Relaxed structures: Ba3RuFe2O9

In Ba3RuFe2O9, every O atom was replaced by S or Se. Each began in the structure of Ba3RuFe2O9, and the atoms and the lattice relaxed within its symmetry.

Ba3RuFe2O9 (P-3m1), spin-polarized, relaxed in PBEsol:
{"group": "P-3m1", "cell": {"a": 5.558, "c": 6.819}, "sites": [["Ba", "1a", 0, 0, 0], ["Ba", "2d", "1/3", "2/3", 0.3338], ["Fe", "2d", "1/3", "2/3", 0.8424], ["O", "3e", 0, 0.5, 0], ["O", "6i", 0.1673, 0.3345, 0.6674], ["Ru", "1b", 0, 0, 0.5]]}

Ba3RuFe2O9 (P-3m1), spin-polarized, relaxed in HSE06:
{"group": "P-3m1", "cell": {"a": 5.629, "c": 6.917}, "sites": [["Ba", "1a", 0, 0, 0], ["Ba", "2d", "1/3", "2/3", 0.3342], ["Fe", "2d", "1/3", "2/3", 0.8398], ["O", "3e", 0, 0.5, 0], ["O", "6i", 0.1641, 0.3282, 0.6638], ["Ru", "1b", 0, 0, 0.5]]}

Ba3RuFe2S9 (P-3m1), spin-polarized, unstable to distortion according to a learned potential, relaxed in HSE06 (doubtful):
{"group": "P-3m1", "cell": {"a": 6.775, "c": 8.297}, "sites": [["Ba", "1a", 0, 0, 0], ["Ba", "2d", "1/3", "2/3", 0.3317], ["Fe", "2d", "1/3", "2/3", 0.8403], ["Ru", "1b", 0, 0, 0.5], ["S", "3e", 0, 0.5, 0], ["S", "6i", 0.1649, 0.3298, 0.6636]]}

Ba3RuFe2Se9 (P-3m1), spin-polarized, unstable to distortion according to a learned potential, relaxed in HSE06 (doubtful):
{"group": "P-3m1", "cell": {"a": 7.101, "c": 8.703}, "sites": [["Ba", "1a", 0, 0, 0], ["Ba", "2d", "1/3", "2/3", 0.3316], ["Fe", "2d", "1/3", "2/3", 0.8373], ["Ru", "1b", 0, 0, 0.5], ["Se", "3e", 0, 0.5, 0], ["Se", "6i", 0.1656, 0.3312, 0.6644]]}
